Relaxed structures: Sn4GeSi3

The amount of In in strained Sn4GeSi3 was varied, by putting it in place of one Sn atom (site 1 of 4) in cells of 32 and 8 atoms. In each cell the atoms and the lattice normal to the strained plane relaxed.

In substituting for Sn (site 1 of 4) in Sn4GeSi3 (R3m), under +1% of biaxial strain in the (0001) plane, 6.25% In, relaxed in PBEsol:
{"group": "R3m", "cell": {"a": 8.532, "c": 42.229}, "sites": [["Ge", "3a", 0, 0, 0.054], ["Ge", "9b", 0.0001, 0.5001, 0.0532], ["In", "3a", 0, 0, 0.8148], ["Si", "3a", 0, 0, 0.3157], ["Si", "3a", 0, 0, 0.3712], ["Si", "3a", 0, 0, 0.6335], ["Si", "9b", 0.1667, 0.3335, 0.6483], ["Si", "9b", 0.1669, 0.3339, 0.7041], ["Si", "9b", 0.1677, 0.3355, 0.9671], ["Sn", "3a", 0, 0, 0.1172], ["Sn", "3a", 0, 0, 0.5719], ["Sn", "3a", 0, 0, 0.8791], ["Sn", "9b", 0.1669, 0.3338, 0.2098], ["Sn", "9b", 0.1683, 0.3365, 0.9057], ["Sn", "9b", 0.1701, 0.3403, 0.1435], ["Sn", "9b", 0.1734, 0.3467, 0.449]]}

In substituting for Sn (site 1 of 4) in Sn4GeSi3 (R3m), under +1% of biaxial strain in the (0001) plane, 25% In, relaxed in PBEsol:
8
Lattice="2.1331 -3.6947 0 -2.1331 -3.6947 0 0 2.4631 -14.2739" pbc="T T T"
Si 0 -2.463 -12.691
Ge 0 -4.926 -12.007
Sn 0 -4.926 -9.363
In 0 0 -8.032
Sn 0 0 -5.253
Sn 0 -2.463 -4.003
Si 0 -2.463 -1.408
Si 0 -4.926 -0.771
